Crystal record: TiMn2Pd3 (P31m)

The starting structure is that of NiTi (P-3), with the Ti on one of its sites replaced by Mn, and Ni replaced by Pd.

Method
VASP relaxed the atoms and the lattice in PBE, with PBE PAW potentials (Ti_pv, Mn_pv, Pd), a 520 eV cutoff, Gaussian smearing of 0.1 eV and 4×4×5 k-points along the computed cell's own vectors. The spins are collinear and spin–orbit coupling is left out, so no moment has an orbital part. An atom's moment is the part within a sphere round it, so the atoms' moments needn't add up to the cell's. In a test, such moments on V to Ni lay typically 0.2 to 0.4 μB from measured ordered moments. In a test, a search of spin orders like the one below ended with antiparallel spins for three in four known antiferromagnets, and with parallel ones for seven in eight ferromagnets.

Computing times, on virtual CPUs of a shared server
Method | k-points | Work | Runs | Total CPU time
PBE (VASP) | 4×4×5 | 1 cell of 18 atoms, relaxed | 14 | 7.4 h
A total includes any relaxation, mostly from another method's geometry, and further runs for band edges, spin states, other properties or references, whose cells and meshes can differ.

A machine-learned potential finds that the relaxed structure, once disturbed, distorts and gains about 22 meV per atom or more. The PBE formation energy is against the pure elements, each relaxed by the same method, and has no fitted corrections. In a test on known compounds, such values lay typically 0.05 eV per atom from measured enthalpies, and over 0.18 in one case of ten. It doesn't show whether the crystal is stable against other compounds.

Structure
The crystal is trigonal (P31m). Its 18-atom cell in POSCAR format:
TiMn2Pd3
1.0
7.5885 0 0
-3.7942 6.5718 0
0 0 5.4558
Ti Mn Pd
3 6 9
Direct
0.9803 0.9803 0.0175
0.3333 0.6864 0.0175
0.6864 0.3333 0.0175
0.3333 0.0287 0.315
0.0287 0.3333 0.315
0.638 0.638 0.315
0.6667 0 0.7255
0 0.6667 0.7255
0.3333 0.3333 0.563
0.9755 0.9755 0.5169
0.3333 0.6912 0.5169
0.6912 0.3333 0.5169
0.3333 0.0195 0.8029
0.0195 0.3333 0.8029
0.6471 0.6471 0.8029
0.6667 0 0.2341
0 0.6667 0.2341
0.3333 0.3333 0.0611

Spin moments in μB, in the same order of atoms:
PBE: −0.55 −0.55 −0.55 3.67 3.67 3.67 3.68 3.68 −3.72 0.06 0.06 0.06 0.07 0.07 0.07 0.11 0.11 0.03

Results
Net spin moment of the 18-atom cell: PBE gives 14.02 μB
Formation energy: PBE gives −0.310 eV/atom
Volume: PBE gives 15.12 Å³ per atom

In PBE the state given has antiparallel spins that don't cancel, and no gap or one of under 0.1 eV. Its spins started with sizes of 4 μB on Mn. The crystal was first relaxed from a start with parallel spins, and two other patterns of signs were then tried at that geometry. The lower lay 6 meV per atom of Mn below the first state, so it was relaxed in its turn and is the one given. The first had antiparallel spins that don't cancel, with a net moment of 23.86 μB for this cell. So small a difference leaves the true order open. The relaxation kept the symmetry of the atoms and their starting spins. Any distortions of under 0.02 Å were then averaged out. The crystal started in the space group P-3 and ended in P31m. That change may belong to this one state at 0 K, and need not be seen in a sample.